Monoclinic BaSrCa2Zn4Si4 from first principles

This crystal was derived from BaCaZn2Sn2 (P-3m1) by replacing 50% of the Ba by Sr in an ordered pattern, then replacing Sn by Si.

Method
r2SCAN: meta-GGA DFT (VASP), gave the structure
PBEsol: plane-wave DFT (VASP), relaxed for itself
PET-MAD-S 1.6: machine-learned potential, relaxed for itself
BEEF-vdW: plane-wave DFT (VASP), at the r2SCAN geometry

Computing times, on virtual CPUs of a shared Intel Xeon server
Method | k-points | One run
r2SCAN (VASP) | 6×4×6 | not given
r2SCAN (GPAW) | 6×4×6 | 2 h on 8 CPUs
PBEsol (VASP) | 6×4×6 | not given
BEEF-vdW (VASP) | 6×4×6 | not given
SCAN (VASP) | 6×4×6 | not given
PET-MAD-S 1.6 | n/a | under 1 s on 1 CPU
One run is the wall time to compute the 12-atom cell from scratch, at fixed geometry with those k-points, plus any analysis of its bands, orbitals and charges, which differs between methods.

In a related crystal, the density of states within 0.4 eV of E_F still moved on a denser k-mesh. BEEF-vdW is a GGA with nonlocal correlation for dispersion forces, fitted with surface chemistry in mind. The density of states is a broadened average over interpolated bands, and can be 20% or more from the value at the Fermi level itself.

Properties
Method | Formation energy (eV/atom) | Volume per atom (Å³) | Bulk modulus (GPa) | Density of states within 0.4 eV of E_F (states/eV per atom)
r2SCAN | −0.503 | 23.18 | n/a | 0.21
PBEsol | −0.448 | 22.40 | n/a | 0.27
PET-MAD-S 1.6 | −0.522 | 23.15 | 53 | n/a
BEEF-vdW | n/a | n/a | n/a | 0.25

It has no band gap in r2SCAN.

Stability
At 0 K, PET-MAD-S 1.6 finds no imaginary vibration in a supercell of 24 atoms.

Structure
The crystal is monoclinic (C2/m). Its primitive cell in POSCAR format:
BaSrCa2Zn4Si4
1.0
-4.2575 0 0
0 7.3699 0.0017
-2.1288 -3.6875 -8.8643
Ca Zn Si Sr Ba
2 4 4 1 1
Direct
0.2505 0.7482 0.4989
0.7495 0.2518 0.5011
0.1362 0.1963 0.7275
0.6372 0.6974 0.7256
0.8638 0.8037 0.2725
0.3628 0.3026 0.2744
0.3666 0.9687 0.2668
0.866 0.4648 0.2681
0.6334 0.0313 0.7332
0.134 0.5352 0.7319
0 0 0
0.5 0.5 0